Relaxed structures: LiNbO3

In LiNbO3, every Li atom was replaced by Na or Ag. Each began in the structure of LiNbO3, and the atoms and the lattice relaxed within its symmetry.

LiNbO3 (P4mm), relaxed in AM05 (Quantum ESPRESSO):
{"group": "P4mm", "cell": {"a": 3.902, "c": 4.124}, "sites": [["Li", "1a", 0, 0, 0.0303], ["Nb", "1b", 0.5, 0.5, 0.2956], ["O", "1b", 0.5, 0.5, 0.7278], ["O", "2c", 0, 0.5, 0.2078]]}

LiNbO3 (P4mm), relaxed in vdW-DF3-opt2 (Quantum ESPRESSO):
{"group": "P4mm", "cell": {"a": 3.907, "c": 4.12}, "sites": [["Li", "1a", 0, 0, 0.024], ["Nb", "1b", 0.5, 0.5, 0.2973], ["O", "1b", 0.5, 0.5, 0.7323], ["O", "2c", 0, 0.5, 0.2079]]}

LiNbO3 (P4mm), relaxed in SCAN (VASP):
{"group": "P4mm", "cell": {"a": 3.926, "c": 4.152}, "sites": [["Li", "1a", 0, 0, 0.0306], ["Nb", "1b", 0.5, 0.5, 0.297], ["O", "1b", 0.5, 0.5, 0.7312], ["O", "2c", 0, 0.5, 0.2052]]}

LiNbO3 (P4mm), relaxed in LDA (SIESTA):
{"group": "P4mm", "cell": {"a": 3.881, "c": 4.016}, "sites": [["Li", "1a", 0, 0, 0.0039], ["Nb", "1b", 0.5, 0.5, 0.2952], ["O", "1b", 0.5, 0.5, 0.7451], ["O", "2c", 0, 0.5, 0.2126]]}

NaNbO3 (P4mm), unstable to distortion according to a learned potential, relaxed in AM05 (Quantum ESPRESSO):
{"group": "P4mm", "cell": {"a": 3.924, "c": 4.057}, "sites": [["Na", "1a", 0, 0, 0.8543], ["Nb", "1b", 0.5, 0.5, 0.3183], ["O", "1b", 0.5, 0.5, 0.7722], ["O", "2c", 0, 0.5, 0.2623]]}

NaNbO3 (P4mm), unstable to distortion according to a learned potential, relaxed in vdW-DF3-opt2 (Quantum ESPRESSO):
{"group": "P4mm", "cell": {"a": 3.929, "c": 4.056}, "sites": [["Na", "1a", 0, 0, 0.8549], ["Nb", "1b", 0.5, 0.5, 0.3182], ["O", "1b", 0.5, 0.5, 0.7739], ["O", "2c", 0, 0.5, 0.2611]]}

NaNbO3 (P4mm), unstable to distortion according to a learned potential, relaxed in SCAN (VASP):
{"group": "P4mm", "cell": {"a": 3.941, "c": 4.095}, "sites": [["Na", "1a", 0, 0, 0.8733], ["Nb", "1b", 0.5, 0.5, 0.3181], ["O", "1b", 0.5, 0.5, 0.771], ["O", "2c", 0, 0.5, 0.2535]]}

AgNbO3 (P4mm), unstable to distortion according to a learned potential, relaxed in HSE06 (VASP):
{"group": "P4mm", "cell": {"a": 3.922, "c": 4.056}, "sites": [["Ag", "1a", 0, 0, 0.8233], ["Nb", "1b", 0.5, 0.5, 0.3243], ["O", "1b", 0.5, 0.5, 0.7758], ["O", "2c", 0, 0.5, 0.273]]}

AgNbO3 (P4mm), unstable to distortion according to a learned potential, relaxed in PBEsol (VASP):
{"group": "P4mm", "cell": {"a": 3.924, "c": 4.021}, "sites": [["Ag", "1a", 0, 0, 0.8243], ["Nb", "1b", 0.5, 0.5, 0.3202], ["O", "1b", 0.5, 0.5, 0.7822], ["O", "2c", 0, 0.5, 0.2713]]}

AgNbO3 (P4mm), unstable to distortion according to a learned potential, relaxed in r2SCAN (VASP):
{"group": "P4mm", "cell": {"a": 3.936, "c": 4.049}, "sites": [["Ag", "1a", 0, 0, 0.8213], ["Nb", "1b", 0.5, 0.5, 0.3229], ["O", "1b", 0.5, 0.5, 0.7798], ["O", "2c", 0, 0.5, 0.2727]]}

AgNbO3 (P4mm), unstable to distortion according to a learned potential, relaxed in AM05 (Quantum ESPRESSO):
{"group": "P4mm", "cell": {"a": 3.929, "c": 4.052}, "sites": [["Ag", "1a", 0, 0, 0.8279], ["Nb", "1b", 0.5, 0.5, 0.3225], ["O", "1b", 0.5, 0.5, 0.7791], ["O", "2c", 0, 0.5, 0.2698]]}

AgNbO3 (P4mm), unstable to distortion according to a learned potential, relaxed in vdW-DF3-opt2 (Quantum ESPRESSO):
{"group": "P4mm", "cell": {"a": 3.942, "c": 4.05}, "sites": [["Ag", "1a", 0, 0, 0.8218], ["Nb", "1b", 0.5, 0.5, 0.3224], ["O", "1b", 0.5, 0.5, 0.7817], ["O", "2c", 0, 0.5, 0.2716]]}

AgNbO3 (P4mm), unstable to distortion according to a learned potential, relaxed in SCAN (VASP):
{"group": "P4mm", "cell": {"a": 3.963, "c": 4.08}, "sites": [["Ag", "1a", 0, 0, 0.834], ["Nb", "1b", 0.5, 0.5, 0.3211], ["O", "1b", 0.5, 0.5, 0.7789], ["O", "2c", 0, 0.5, 0.2677]]}

AgNbO3 (P4mm), unstable to distortion according to a learned potential, relaxed in LDA (SIESTA):
{"group": "P4mm", "cell": {"a": 3.911, "c": 3.96}, "sites": [["Ag", "1a", 0, 0, 0.8107], ["Nb", "1b", 0.5, 0.5, 0.3151], ["O", "1b", 0.5, 0.5, 0.7896], ["O", "2c", 0, 0.5, 0.277]]}
